Relaxed structures: Ga3P2As

In Ga3P2As, one As atom in 4 (site 1 of 2) was replaced by Se or Sb. All runs used one cell of 24 atoms, in which the atoms and the lattice relaxed.

Ga3P2As (R3), relaxed in r2SCAN (VASP):
{"group": "R3", "cell": {"a": 6.738, "c": 19.25}, "sites": [["As", "3a", 0, 0, 0.2923], ["As", "3a", 0, 0, 0.6236], ["Ga", "3a", 0, 0, 0.1655], ["Ga", "3a", 0, 0, 0.4963], ["Ga", "3a", 0, 0, 0.8334], ["Ga", "9b", 0.0093, 0.6685, 0.6683], ["P", "3a", 0, 0, 0.9577], ["P", "9b", 0.0021, 0.6685, 0.7914]]}

Ga3P2As (R3), relaxed in PBEsol (VASP):
{"group": "R3", "cell": {"a": 6.724, "c": 19.205}, "sites": [["As", "3a", 0, 0, 0.3766], ["As", "3a", 0, 0, 0.7075], ["Ga", "3a", 0, 0, 0.1665], ["Ga", "3a", 0, 0, 0.504], ["Ga", "3a", 0, 0, 0.8345], ["Ga", "9b", 0.0021, 0.6765, 0.9982], ["P", "3a", 0, 0, 0.0424], ["P", "9b", 0.0002, 0.6646, 0.5419]]}

Se substituting for As (site 1 of 2) in Ga3P2As (R3), 1 in 4, relaxed in r2SCAN (VASP):
24
Lattice="-3.3903 5.8722 0 3.3903 5.8722 0 -3.3903 1.9574 -12.7968" pbc="T T T"
As -3.39 5.872 -11.982
P 0 7.83 -11.993
As -3.39 9.787 -12.022
Ga 0 7.83 -9.6
Ga -3.39 9.787 -9.578
Ga -3.39 5.872 -9.53
P -2.251 3.904 -8.812
P -2.255 7.843 -8.812
P -2.274 11.742 -8.812
Ga -2.162 3.977 -6.47
Ga -2.363 7.883 -6.47
Ga -2.256 11.629 -6.47
P 0 3.915 -5.572
As -3.39 5.872 -5.59
Se 0 7.83 -5.578
Ga 0 3.915 -3.174
Ga -3.39 5.872 -3.14
Ga 0 7.83 -3.008
P -2.25 3.935 -2.401
P 1.143 5.853 -2.401
P -2.283 7.828 -2.401
Ga 1.091 1.912 -0.023
Ga -2.28 3.971 -0.023
Ga 1.189 5.861 -0.023

Se substituting for As (site 1 of 2) in Ga3P2As (R3), 1 in 4, relaxed in PBEsol (VASP):
24
Lattice="-3.3826 5.8589 0 3.3826 5.8589 0 -3.3826 1.9529 -12.7585" pbc="T T T"
P 0 7.812 -11.959
As -3.383 9.765 -11.989
As -3.383 5.859 -11.941
Ga 0 7.812 -9.575
Ga -3.383 5.859 -9.493
Ga -3.383 9.765 -9.547
P -2.247 3.892 -8.79
P -2.248 7.826 -8.79
P -2.271 11.717 -8.79
Ga -2.157 3.961 -6.453
Ga -2.352 7.869 -6.453
Ga -2.256 11.605 -6.453
P 0 3.906 -5.552
As -3.383 5.859 -5.574
Se 0 7.812 -5.558
Ga 0 3.906 -3.162
Ga -3.383 5.859 -3.129
Ga 0 7.812 -2.997
P -2.244 3.927 -2.394
P 1.14 5.838 -2.394
P -2.28 7.811 -2.394
Ga 1.087 1.907 -0.023
Ga -2.275 3.965 -0.023
Ga 1.188 5.847 -0.023

Sb substituting for As (site 1 of 2) in Ga3P2As (R3), 1 in 4, relaxed in r2SCAN (VASP):
24
Lattice="-3.3917 5.8746 0 3.3917 5.8746 0 -3.3917 1.9582 -12.9262" pbc="T T T"
As -3.392 9.791 -12.161
As -3.392 5.875 -12.096
P 0 7.833 -12.074
Ga -3.392 5.875 -9.653
Ga 0 7.833 -9.667
Ga -3.392 9.791 -9.718
P -2.238 3.926 -8.91
P -2.281 7.847 -8.91
P -2.264 11.725 -8.91
Ga -2.144 4.008 -6.544
Ga -2.399 7.889 -6.544
Ga -2.241 11.602 -6.544
As -3.392 5.875 -5.667
P 0 3.916 -5.639
Sb 0 7.833 -5.629
Ga 0 3.916 -3.222
Ga -3.392 5.875 -3.204
Ga 0 7.833 -3.036
P -2.25 3.945 -2.389
P 1.15 5.851 -2.389
P -2.292 7.828 -2.389
Ga 1.077 1.909 -0.016
Ga -2.277 3.987 -0.016
Ga 1.2 5.853 -0.016

Sb substituting for As (site 1 of 2) in Ga3P2As (R3), 1 in 4, relaxed in PBEsol (VASP):
24
Lattice="-3.3838 5.8609 0 3.3838 5.8609 0 -3.3838 1.9536 -12.8923" pbc="T T T"
As -3.384 5.861 -12.062
As -3.384 9.768 -12.135
P 0 7.815 -12.037
Ga -3.384 9.768 -9.695
Ga -3.384 5.861 -9.622
Ga 0 7.815 -9.638
P -2.232 3.915 -8.888
P -2.275 7.831 -8.888
P -2.26 11.697 -8.888
Ga -2.135 3.998 -6.529
Ga -2.395 7.874 -6.529
Ga -2.238 11.572 -6.529
As -3.384 5.861 -5.655
P 0 3.907 -5.619
Sb 0 7.815 -5.611
Ga 0 3.907 -3.213
Ga -3.384 5.861 -3.197
Ga 0 7.815 -3.021
P -2.244 3.938 -2.384
P 1.148 5.836 -2.384
P -2.288 7.809 -2.384
Ga 1.071 1.901 -0.017
Ga -2.273 3.983 -0.017
Ga 1.202 5.838 -0.017
